Relaxed structures from a DFT study of GaN (P63mc) with O on 6.25% of the N sites (2.7×10²¹ cm⁻³); periodic array of neutral dopants, at the undoped r2SCAN lattice

They can include metastable forms, forms that only their symmetry keeps from distorting, and reference structures, such as a clean host or a free molecule. Many lattices were held, and may come from another functional.

A doped cell (Ga16N15O), relaxed in r2SCAN on the undoped crystal's lattice:
{"group": "P3m1", "cell": {"a": 6.368, "c": 10.369}, "sites": [["Ga", "1a", 0, 0, 0.2497], ["Ga", "1a", 0, 0, 0.7485], ["Ga", "1b", "1/3", "2/3", 0.0079], ["Ga", "1b", "1/3", "2/3", 0.4995], ["Ga", "3d", 0.3325, 0.1662, 0.4988], ["Ga", "3d", 0.3326, 0.1663, 0.0006], ["Ga", "3d", 0.5005, 0.0009, 0.2508], ["Ga", "3d", 0.5039, 0.0079, 0.7479], ["N", "1a", 0, 0, 0.0613], ["N", "1a", 0, 0, 0.5611], ["N", "1b", "1/3", "2/3", 0.3113], ["N", "3d", 0, 0.5, 0.5613], ["N", "3d", 0.3324, 0.1662, 0.812], ["N", "3d", 0.3327, 0.1664, 0.3113], ["N", "3d", 0.5005, 0.0011, 0.0617], ["O", "1b", "1/3", "2/3", 0.8142]]}
